Computed properties of Hf5S8Se2 (P-3m1)

This crystal was built from Sn5S8Se2 (P3m1; itself made from SnS2 by substitution) by rearranging the S and Se atoms into a pattern of space group P-3m1, then replacing Sn by Hf.

PBE+D3(BJ): plane-wave DFT (VASP), gave the structure
PBE0@PBE: hybrid DFT (GPAW), at the PBE+D3(BJ) geometry
PET-OMat-S+D3(BJ): machine-learned potential, relaxed for itself

Computing times, on virtual CPUs of a shared server
Method | k-points | One run
PBE+D3(BJ) (VASP) | 8×8×1 | not given
r2SCAN+rVV10 (VASP) | 8×8×1 | not given
PBE0@PBE (GPAW) | 5×5×1 | 5.7 min on 4 CPUs
PET-OMat-S+D3(BJ) | n/a | under 1 s on 1 CPU
One run is the wall time to compute the 15-atom cell from scratch, at fixed geometry with those k-points, plus any analysis of its bands, orbitals and charges, which differs between methods.

The PBE0@PBE k-mesh misses a band edge, which was reached by a step of 0.08 eV along the PBE+D3(BJ) bands. The formation energy's elemental references include the S8 molecule.

data_Hf5S8Se2
_symmetry_space_group_name_H-M 'P-3m1'
_symmetry_Int_Tables_number 164
_cell_length_a 3.622
_cell_length_b 3.622
_cell_length_c 29.113
_cell_angle_alpha 90
_cell_angle_beta 90
_cell_angle_gamma 120
loop_
_atom_site_label
_atom_site_fract_x
_atom_site_fract_y
_atom_site_fract_z
S1 0.6667 0.3333 0.3448
S2 0.3333 0.6667 0.2468
S3 0.6667 0.3333 0.1477
S4 0.3333 0.6667 0.0496
Se1 0.3333 0.6667 0.45
Hf1 0 0 0.3935
Hf2 0 0 0.1972
Hf3 0 0 0

Method | Band gap (eV) | Formation energy (eV/atom) | Volume per atom (Å³) | Bulk modulus (GPa)
PBE+D3(BJ) | 0.42 | −1.623 | 22.06 | n/a
PBE0@PBE | 1.90 | n/a | n/a | n/a
PET-OMat-S+D3(BJ) | n/a | −1.632 | 22.04 | 41

In PBE+D3(BJ) the gap is indirect; the valence edge is mainly Se p and S p; the conduction edge is mainly Hf d.

The measured band gap is 1.729 eV at 300 K (Lin et al., 2022), while PBE0@PBE gives 1.90 eV.

At 0 K, PET-OMat-S+D3(BJ) finds no imaginary vibration in a supercell of 60 atoms.